Crystal record: Sn2ZrS4Te2 (P-3m1)

Sn2ZrS4Te2 was modelled from Hf2ZrS4Te2 (P-3m1; itself made from HfS2 by substitution) by replacing Hf by Sn.

Method
The geometry is from r2SCAN+rVV10 (VASP, 500 eV cutoff) under symmetry constraints. Single-point runs followed with the hybrid HSE06 (VASP). Values from rev-vdW-DF2 (VASP) and vdW-DF3-opt2 (Quantum ESPRESSO) follow a separate relaxation.

Computing times, on virtual CPUs of a shared AMD EPYC server
Method | k-points | One run
r2SCAN+rVV10 (VASP) | 9×9×2 | not given
rev-vdW-DF2 (VASP) | 9×9×2 | not given
vdW-DF3-opt2 (Quantum ESPRESSO) | 9×9×2 | 6.3 min on 8 CPUs
N12-SX (VASP) | 5×5×1 | not given
HSE06 (VASP) | 10×10×2 | not given
One run is the wall time to compute the 9-atom cell from scratch, at fixed geometry with those k-points, plus any analysis of its bands, orbitals and charges, which differs between methods. HSE06 (VASP) takes its exact exchange from every second k-point along each axis.

The formation energy's elemental references include the S8 molecule. HSE06 tends to make a metal's bands too wide and its moments too large, so a GGA is often nearer to measurement. vdW-DF3-opt2 is a nonlocal van der Waals functional of the third generation, whose exchange and kernel were fitted together to molecular dimers. The density of states is a broadened average over interpolated bands, and can be 20% or more from the value at the Fermi level itself.

Structure
The crystal is trigonal (P-3m1). Its primitive cell in extended XYZ format, in Å:
9
Lattice="3.7941 0 0 -1.8971 3.2858 0 0 0 18.7802" pbc="T T T"
S 0 2.191 1.394
S 1.897 1.095 10.827
S 0 2.191 7.953
S 1.897 1.095 17.386
Zr 0 0 0
Te 1.897 1.095 4.635
Te 0 2.191 14.145
Sn 0 0 6.523
Sn 0 0 12.257

Properties
Formation energy (eV/atom): r2SCAN+rVV10 gives −0.783, rev-vdW-DF2 gives −0.705
Volume per atom (Å³): r2SCAN+rVV10 gives 26.01, rev-vdW-DF2 gives 25.69, vdW-DF3-opt2 gives 25.54
Density of states at E_F (states/eV per atom): r2SCAN+rVV10 gives 0.25, HSE06 gives 0.18, rev-vdW-DF2 gives 0.39, vdW-DF3-opt2 gives 0.39

It has no band gap in r2SCAN+rVV10. It has none in HSE06 either.